Relaxed structures: TaIrRh

One point defect at a time was put into TaIrRh: Rh vacancy; Ir-on-Ta antisite; Ir vacancy. The perfect cell has 36 atoms. Its lattice was held, and the atoms relaxed.

TaIrRh (P63/mmc), relaxed in r2SCAN+SOC:
{"group": "P6_3/mmc", "cell": {"a": 4.392, "c": 5.451}, "sites": [["Ir", "2a", 0, 0, 0], ["Rh", "2d", "1/3", "2/3", 0.75], ["Ta", "2c", "1/3", "2/3", 0.25]]}

A neutral Rh vacancy in TaIrRh (P63/mmc), 36-atom cell, relaxed in r2SCAN:
{"group": "P-62m", "cell": {"a": 7.603, "c": 10.915}, "sites": [["Ir", "6i", 0, 0.3329, 0.1238], ["Ir", "6i", 0, 0.335, 0.3744], ["Rh", "1b", 0, 0, 0.5], ["Rh", "2c", "1/3", "2/3", 0], ["Rh", "2d", "1/3", "2/3", 0.5], ["Rh", "6i", 0, 0.6685, 0.2485], ["Ta", "2e", 0, 0, 0.2368], ["Ta", "3f", 0, 0.7041, 0], ["Ta", "3g", 0, 0.6675, 0.5], ["Ta", "4h", "1/3", "2/3", 0.2517]]}

A neutral Rh vacancy in TaIrRh (P63/mmc), 36-atom cell, relaxed in PBEsol:
{"group": "P-62m", "cell": {"a": 7.576, "c": 10.859}, "sites": [["Ir", "6i", 0, 0.3345, 0.1255], ["Ir", "6i", 0, 0.3361, 0.3759], ["Rh", "1a", 0, 0, 0], ["Rh", "2c", "1/3", "2/3", 0], ["Rh", "2d", "1/3", "2/3", 0.5], ["Rh", "6i", 0, 0.6692, 0.2514], ["Ta", "2e", 0, 0, 0.2651], ["Ta", "3f", 0, 0.6675, 0], ["Ta", "3g", 0, 0.7064, 0.5], ["Ta", "4h", "1/3", "2/3", 0.2483]]}

A neutral Rh vacancy in TaIrRh (P63/mmc), 36-atom cell, relaxed in r2SCAN+SOC:
{"group": "P-62m", "cell": {"a": 7.607, "c": 10.902}, "sites": [["Ir", "6i", 0, 0.6651, 0.3745], ["Ir", "6i", 0, 0.6669, 0.1239], ["Rh", "1b", 0, 0, 0.5], ["Rh", "2c", "1/3", "2/3", 0], ["Rh", "2d", "1/3", "2/3", 0.5], ["Rh", "6i", 0, 0.3317, 0.2486], ["Ta", "2e", 0, 0, 0.2359], ["Ta", "3f", 0, 0.2957, 0], ["Ta", "3g", 0, 0.3326, 0.5], ["Ta", "4h", "1/3", "2/3", 0.2517]]}

A neutral Ir-on-Ta antisite in TaIrRh (P63/mmc), 36-atom cell, relaxed in r2SCAN:
{"group": "P-62m", "cell": {"a": 7.603, "c": 10.915}, "sites": [["Ir", "1a", 0, 0, 0], ["Ir", "6i", 0, 0.3317, 0.3753], ["Ir", "6i", 0, 0.3417, 0.1251], ["Rh", "2e", 0, 0, 0.2453], ["Rh", "3f", 0, 0.6747, 0], ["Rh", "3g", 0, 0.6646, 0.5], ["Rh", "4h", "1/3", "2/3", 0.2507], ["Ta", "1b", 0, 0, 0.5], ["Ta", "2c", "1/3", "2/3", 0], ["Ta", "2d", "1/3", "2/3", 0.5], ["Ta", "6i", 0, 0.6659, 0.2504]]}

A neutral Ir-on-Ta antisite in TaIrRh (P63/mmc), 36-atom cell, relaxed in PBEsol:
{"group": "P-62m", "cell": {"a": 7.576, "c": 10.859}, "sites": [["Ir", "1b", 0, 0, 0.5], ["Ir", "6i", 0, 0.3318, 0.1248], ["Ir", "6i", 0, 0.3404, 0.375], ["Rh", "2e", 0, 0, 0.2545], ["Rh", "3f", 0, 0.6648, 0], ["Rh", "3g", 0, 0.6736, 0.5], ["Rh", "4h", "1/3", "2/3", 0.2495], ["Ta", "1a", 0, 0, 0], ["Ta", "2c", "1/3", "2/3", 0], ["Ta", "2d", "1/3", "2/3", 0.5], ["Ta", "6i", 0, 0.666, 0.2496]]}

A neutral Ir-on-Ta antisite in TaIrRh (P63/mmc), 36-atom cell, relaxed in r2SCAN+SOC:
{"group": "P-62m", "cell": {"a": 7.607, "c": 10.902}, "sites": [["Ir", "1a", 0, 0, 0], ["Ir", "6i", 0, 0.6586, 0.125], ["Ir", "6i", 0, 0.6684, 0.3752], ["Rh", "2e", 0, 0, 0.2453], ["Rh", "3f", 0, 0.326, 0], ["Rh", "3g", 0, 0.3351, 0.5], ["Rh", "4h", "1/3", "2/3", 0.2507], ["Ta", "1b", 0, 0, 0.5], ["Ta", "2c", "1/3", "2/3", 0], ["Ta", "2d", "1/3", "2/3", 0.5], ["Ta", "6i", 0, 0.3342, 0.2504]]}

A neutral Ir vacancy in TaIrRh (P63/mmc), 36-atom cell, relaxed in r2SCAN:
{"group": "P-31m", "cell": {"a": 7.603, "c": 10.915}, "sites": [["Ir", "1b", 0, 0, 0.5], ["Ir", "2c", "1/3", "2/3", 0], ["Ir", "2d", "1/3", "2/3", 0.5], ["Ir", "2e", 0, 0, 0.2456], ["Ir", "4h", "1/3", "2/3", 0.2512], ["Rh", "6k", 0, 0.3319, 0.6274], ["Rh", "6k", 0, 0.3534, 0.1275], ["Ta", "6k", 0, 0.3145, 0.8841], ["Ta", "6k", 0, 0.3343, 0.376]]}

A neutral Ir vacancy in TaIrRh (P63/mmc), 36-atom cell, relaxed in PBEsol:
{"group": "P-31m", "cell": {"a": 7.576, "c": 10.859}, "sites": [["Ir", "1b", 0, 0, 0.5], ["Ir", "2c", "1/3", "2/3", 0], ["Ir", "2d", "1/3", "2/3", 0.5], ["Ir", "2e", 0, 0, 0.2458], ["Ir", "4h", "1/3", "2/3", 0.2511], ["Rh", "6k", 0, 0.332, 0.3723], ["Rh", "6k", 0, 0.3546, 0.8722], ["Ta", "6k", 0, 0.3134, 0.1152], ["Ta", "6k", 0, 0.3343, 0.6237]]}

A neutral Ir vacancy in TaIrRh (P63/mmc), 36-atom cell, relaxed in r2SCAN+SOC:
{"group": "P-31m", "cell": {"a": 7.607, "c": 10.902}, "sites": [["Ir", "1b", 0, 0, 0.5], ["Ir", "2c", "1/3", "2/3", 0], ["Ir", "2d", "1/3", "2/3", 0.5], ["Ir", "2e", 0, 0, 0.246], ["Ir", "4h", "1/3", "2/3", 0.2514], ["Rh", "6k", 0, 0.3321, 0.3726], ["Rh", "6k", 0, 0.3535, 0.8723], ["Ta", "6k", 0, 0.3144, 0.1156], ["Ta", "6k", 0, 0.3342, 0.6239]]}
